Crystal record: Al3As2Sb (Pm)

The starting structure is that of AlAs (F-43m), with 1/3 of the As replaced by Sb in one ordered arrangement.

Structure relaxed by PBE in our DFT code. Also run on that structure: the hybrid r2SCAN0 (VASP). Relaxed separately: the machine-learned potential MACE-MPA-0+D3(BJ).

Computing times, on virtual CPUs of a shared Intel Xeon (Granite Rapids) server
Method | k-points | One run
PBE (our DFT code) | 3×6×2 | 98 s on 1 CPU
r2SCAN (our DFT code) | 3×6×2 | 57 s on 1 CPU
r2SCAN0 (VASP) | 2×3×1 | not given
MACE-MPA-0+D3(BJ) | n/a | under 1 s on 1 CPU
One run is the wall time to compute the 12-atom cell from scratch, at fixed geometry with those k-points, plus any analysis of its bands, orbitals and charges, which differs between methods.

The hardness isn't simulated, but is estimated as 0.151 times the shear modulus, by Teter's empirical rule. In tests on known covalent crystals, that was typically within 20% of the measured hardness, and at times 50% off. It leaves out the hardening of real samples by alloying, dopants and other defects.

Property | PBE | r2SCAN0 | MACE-MPA-0+D3(BJ)
Band gap (eV) | 0.90 | 2.58 | n/a
Formation energy (eV/atom) | −0.357 | n/a | −0.290
Volume per atom (Å³) | 25.57 | n/a | 24.46
Bulk modulus (GPa) | 60 | n/a | 77
Vickers hardness estimate (GPa) | 5.3 | n/a | 4.6

In PBE the gap is direct; the valence edge is mainly Sb p and As p; the conduction edge is mainly Al s and As s. r2SCAN in our DFT code disagrees on the formation energy, giving −0.481 eV/atom.

At 0 K, PBE finds no imaginary vibration at the zone centre.

The crystal is monoclinic (Pm). Its primitive cell in POSCAR format:
Al3As2Sb
1.0
7.2193 0 -0.0053
0 4.1702 0
-0.0076 0 10.193
Al As Sb
6 4 2
Direct
0.0162 0 0.0141
0.4833 0.5 0.9997
0.3193 0 0.6719
0.1688 0.5 0.3374
0.8495 0.5 0.6615
0.6643 0 0.3153
0.33 0 0.9172
0.1724 0.5 0.5834
0.0055 0 0.2578
0.4934 0.5 0.2434
0.8349 0.5 0.9222
0.6623 0 0.5762